Crystal record: Mn2Co3Ge (P63/mmc)

The starting structure is Materials Project mp-22702.

Method
VASP relaxed the atoms and the lattice in PBE, with PBE PAW potentials (Mn_pv, Co, Ge_d), a 520 eV cutoff, Gaussian smearing of 0.1 eV and 7×7×4 k-points along the computed cell's own vectors. The spins are collinear and spin–orbit coupling is left out, so no moment has an orbital part. An atom's moment is the part within a sphere round it, so the atoms' moments needn't add up to the cell's. In a test, such moments on V to Ni lay typically 0.2 to 0.4 μB from measured ordered moments. In a test, a search of spin orders like the one below ended with antiparallel spins for three in four known antiferromagnets, and with parallel ones for seven in eight ferromagnets.

Computing times, on virtual CPUs of a shared Intel Xeon server
Method | k-points | Work | Runs | Total CPU time
PBE (VASP) | 7×7×4 | 1 cell of 12 atoms, relaxed | 6 | 16 h
A total includes any relaxation, mostly from another method's geometry, and further runs for band edges, spin states, other properties or references, whose cells and meshes can differ.

The PBE formation energy is against the pure elements, each relaxed by the same method, and has no fitted corrections. In a test on known compounds, such values lay typically 0.05 eV per atom from measured enthalpies, and over 0.18 in one case of ten. It doesn't show whether the crystal is stable against other compounds.

Structure
The crystal is hexagonal, P63/mmc (No. 194), with a = 4.788 Å, c = 7.655 Å. These and the sites are of the conventional cell, and the computed one has 12 atoms.

Element | Site | Position | Spin moment in PBE (μB)
Mn | 4f | 1/3, 2/3, 0.0658 | 3.50
Co | 6h | 0.3468, 0.1734, 1/4 | 1.44
Ge | 2a | 0, 0, 0 | −0.12

Results
Property | Method and value
Net spin moment of the 12-atom cell | PBE gives 22.68 μB
Formation energy | PBE gives −0.024 eV/atom
Volume | PBE gives 12.66 Å³ per atom

In PBE the state given has parallel spins, and no gap or one of under 0.1 eV. Its spins started with sizes of 4 μB on Mn and 2.5 μB on Co. The crystal was first relaxed from a start with parallel spins, and two other patterns of signs were then tried at that geometry. The first state is the one given. The nearest other had antiparallel spins that cancel, and lay 9 meV per atom of Co or Mn above it. So small a difference leaves the true order open. The relaxation kept the symmetry of the atoms and their starting spins. Any distortions of under 0.02 Å were then averaged out.

Experiment
The measured lattice constant a is 4.803 Å (quoted by Larsen et al., 2022), while PBE gives 4.788 Å. The measured lattice constant c is 7.739 Å (quoted by Larsen et al., 2022), while PBE gives 7.655 Å.